Relaxed structures: SnPb3Se4

In SnPb3Se4, a fraction x of the Pb atoms was replaced by Ge. Every composition used one cell of 8 atoms with 3 of these sites, and the atoms and the lattice relaxed.

SnGe3Se4 (Pm-3m), unstable to distortion according to a learned potential, relaxed in PBEsol (VASP):
{"group": "Pm-3m", "cell": {"a": 5.677}, "sites": [["Ge", "3d", 0, 0, 0.5], ["Se", "1a", 0, 0, 0], ["Se", "3c", 0, 0.5, 0.5], ["Sn", "1b", 0.5, 0.5, 0.5]]}
